Cd4ZnS5 (R3m)

The starting structure is a calculated one from the Alexandria database (agm006125195).

How was it computed?
The geometry is from r2SCAN (our DFT code, 500 eV cutoff) under symmetry constraints. Single-point runs followed with the hybrid HSE06 (our DFT code). Values from PBEsol (our DFT code) follow a separate relaxation.

Computing times, on virtual CPUs of a shared AMD EPYC server
Method | k-points | One run
r2SCAN (our DFT code) | 7×7×7 | 3 min on 1 CPU
PBEsol (our DFT code) | 7×7×7 | 1.8 min on 1 CPU
TM (VASP) | 7×7×7 | not given
r2SCAN+D4 (our DFT code) | 7×7×7 | 83 s on 1 CPU
HSE06 (our DFT code) | 4×4×4 | 2.7 min on 2 CPUs
PBEsol0 (VASP) | 4×4×4 | not given
One run is the wall time to compute the 10-atom cell from scratch, at fixed geometry with those k-points, plus any analysis of its bands, orbitals and charges, which differs between methods.

The formation energy's elemental references include the S8 molecule.

Where are the atoms?
The crystal is trigonal (R3m). Its primitive cell in fractional coordinates:
a, b, c = 4.078, 4.078, 16.955 Å; α, β, γ = 90°, 96.91°, 120°
S 0.8993 0.9497 0.849
S 0.5068 0.7534 0.2602
S 0.0951 0.5475 0.6426
S 0.7031 0.3515 0.0546
S 0.31 0.155 0.465
Zn 0.4024 0.2012 0.6036
Cd 0.9999 0 0.9999
Cd 0.6074 0.8037 0.4111
Cd 0.196 0.598 0.794
Cd 0.8036 0.4018 0.2054

Zn has 4 S at 2.33 to 2.44 Å; Cd has 4 S at 2.52 to 2.54 Å.

What does the calculation predict?
Property | r2SCAN | HSE06 | PBEsol
Band gap (eV) | 1.62 | 2.21 | 1.08
Formation energy (eV/atom) | −0.838 | n/a | −0.662
Volume per atom (Å³) | 24.18 | n/a | 23.56
Mean static permittivity | 9.2 | n/a | n/a
Harmonic-mean electron mass (m_e) | 0.161 | n/a | 0.123

In r2SCAN the gap is direct; the valence edge is mainly S p; the conduction edge is mainly Cd s and S s.

What has been measured?
A sample of this composition has been made, with a cell that fits P63mc (Raviprakash et al., 2009).

What is known of its stability?
At 0 K, r2SCAN finds no imaginary vibration at the zone centre.